Computed properties of Rh4NiSi2 (R-3m)

The starting structure is a calculated one from the Alexandria database (agm006003744).

Structure relaxed by r2SCAN in our DFT code. Also run on that structure: RPA@r2SCAN (VASP). Relaxed separately: the hybrid HSE06 (our DFT code) and PBEsol (our DFT code).

Computing times, on virtual CPUs of a shared AMD EPYC server
Method | k-points | One run
r2SCAN (our DFT code) | 11×11×11 | 89 s on 1 CPU
PBEsol (our DFT code) | 11×11×11 | 48 s on 1 CPU
r2SCAN (our DFT code, second run) | 11×11×11 | 39 s on 1 CPU
HSE06 (our DFT code) | 9×9×9 | 41 s on 8 CPUs
RPA@r2SCAN (VASP) | n/a | not given
One run is the wall time to compute the 7-atom cell from scratch, at fixed geometry with those k-points, plus any analysis of its bands, orbitals and charges, which differs between methods. The RPA's time for a cell covers about twenty starts of its program, on the primitive cell and several k-meshes, which count as one run.

The properties listed below are for a state with no moment on Ni. The RPA's numerical error is about 5 meV per atom in a crystal with a clear gap and 15 in one without, or at times three times that, so it doesn't resolve smaller differences. Its formation energies count from magnetic elements whose own energies can be 0.1 to 0.2 eV per atom off. HSE06 tends to make a metal's bands too wide and its moments too large, so a GGA is often nearer to measurement. The density of states is a broadened average over interpolated bands, and can be 20% or more from the value at the Fermi level itself.

The crystal is trigonal (R-3m). Its primitive cell in POSCAR format:
Rh4NiSi2
1.0
-4.034 0 0
2.017 -3.4935 0
2.017 1.1645 6.5812
Si Ni Rh
2 1 4
Direct
0.4962 0.2481 0.7443
0.5038 0.7519 0.2557
0 0 0
0.2522 0.1261 0.3783
0.7478 0.8739 0.6217
0.7533 0.3766 0.1299
0.2467 0.6234 0.8701

Property | r2SCAN | HSE06 | PBEsol | RPA@r2SCAN
Formation energy (eV/atom) | −0.618 | −0.751 | −0.610 | −0.523
Volume per atom (Å³) | 13.25 | 13.08 | 13.13 | n/a
Bulk modulus (GPa) | 237 | 245 | 240 | n/a
Density of states at E_F (states/eV per atom) | 0.72 | 0.51 | 0.75 | n/a
Shear modulus (GPa) | 96 | 98 | 94 | n/a
Debye temperature from elasticity (K) | 450 | 454 | 445 | n/a

It has no band gap in r2SCAN, and the states at the Fermi level are mainly Rh d and Ni d. It has none in HSE06 either.

At 0 K, PBEsol finds no imaginary vibration at the zone centre.